Crystal record: Ga2BiO5 (C2/c)

Ga2BiO5 was derived from In2BiO5 (C2/c) by replacing In by Ga.

How was it computed?
We optimised the atoms and lattice with plane-wave r2SCAN in VASP, keeping the symmetry. For comparison we relaxed it with the machine-learned potential MACE-MPA-0.

Computing times, on virtual CPUs of a shared Intel Xeon server
Method | k-points | One run
r2SCAN (VASP) | 7×7×5 | 3.2 min on 12 CPUs
HSE06 (VASP) | 4×4×3 | 64 min on 16 CPUs
MACE-MPA-0 | n/a | under 1 s on 1 CPU
One run is the wall time to compute the 16-atom cell from scratch, at fixed geometry with those k-points, plus any analysis of its bands, orbitals and charges, which differs between methods.

The density of states is a broadened average over interpolated bands, and can be 20% or more from the value at the Fermi level itself.

Where are the atoms?
{"space_group": "C2/c (No. 15)", "abc_angstrom": [9.99, 5.494, 7.413], "angles": [90, 110.32, 90], "sites": [["O", "4e", 0, 0.2278, 0.25], ["O", "8f", 0.419, 0.1343, 0.0618], ["O", "8f", 0.2982, 0.3246, 0.3238], ["Ga", "8f", 0.37, 0.0079, 0.2906], ["Bi", "4a", 0, 0, 0]]}

What does the calculation predict?
Property | Method and value
Formation energy (eV/atom) | r2SCAN gives −1.592, MACE-MPA-0 gives −1.592
Volume per atom (Å³) | r2SCAN gives 11.92, MACE-MPA-0 gives 12.23
Density of states within 0.4 eV of E_F (states/eV per atom) | r2SCAN gives 0.28

It has no band gap in r2SCAN, and the states at the Fermi level are mainly O p and Bi s.

What is known of its stability?
At 0 K, MACE-MPA-0 finds it unstable, with imaginary vibration at the zone centre (down to 115i cm⁻¹).